Relaxed structures: InAlAsP

Superlattices of InAlAsP and InAlSbP were built with (010) interfaces. Each has n planes of As and then n of Sb, and n was varied. Indices refer to the conventional cell of the ordered crystal (Pmm2). On the tetragonal axes of the simpler crystal in which P and As aren't told apart, (010) is of the type {100}. Each stands free: its atoms and lattice relaxed, so the two kinds of layer share one in-plane lattice. The two pure crystals are given unstrained, in the same structure.

In2Al2SbAsP2 (Pmm2), 2 + 2 superlattice, relaxed in PBEsol (Quantum ESPRESSO):
{"group": "Pmm2", "cell": {"a": 4.134, "b": 16.729, "c": 5.873}, "sites": [["Al", "1c", 0.5, 0, 0.4825], ["Al", "1d", 0.5, 0.5, 0.4842], ["Al", "2h", 0.5, 0.2381, 0.4824], ["As", "2h", 0.5, 0.1194, 0.7264], ["In", "2g", 0, 0.1221, 0.0001], ["In", "2g", 0, 0.3721, 0.0374], ["P", "1a", 0, 0, 0.265], ["P", "1b", 0, 0.5, 0.2749], ["P", "2g", 0, 0.2425, 0.2692], ["Sb", "2h", 0.5, 0.3692, 0.7312]]}

In2Al2SbAsP2 (Pmm2), 3 + 3 superlattice, relaxed in PBEsol (Quantum ESPRESSO):
{"group": "Pmm2", "cell": {"a": 4.138, "b": 25.114, "c": 5.86}, "sites": [["Al", "2h", 0.5, 0.0801, 0.4818], ["Al", "2h", 0.5, 0.239, 0.482], ["Al", "2h", 0.5, 0.4133, 0.4845], ["As", "1c", 0.5, 0, 0.7237], ["As", "2h", 0.5, 0.1598, 0.7256], ["In", "1a", 0, 0, 0.9994], ["In", "1b", 0, 0.5, 0.0389], ["In", "2g", 0, 0.1624, 0.9993], ["In", "2g", 0, 0.3291, 0.038], ["P", "2g", 0, 0.0811, 0.2644], ["P", "2g", 0, 0.2425, 0.2691], ["P", "2g", 0, 0.4144, 0.2757], ["Sb", "1d", 0.5, 0.5, 0.734], ["Sb", "2h", 0.5, 0.3263, 0.7315]]}
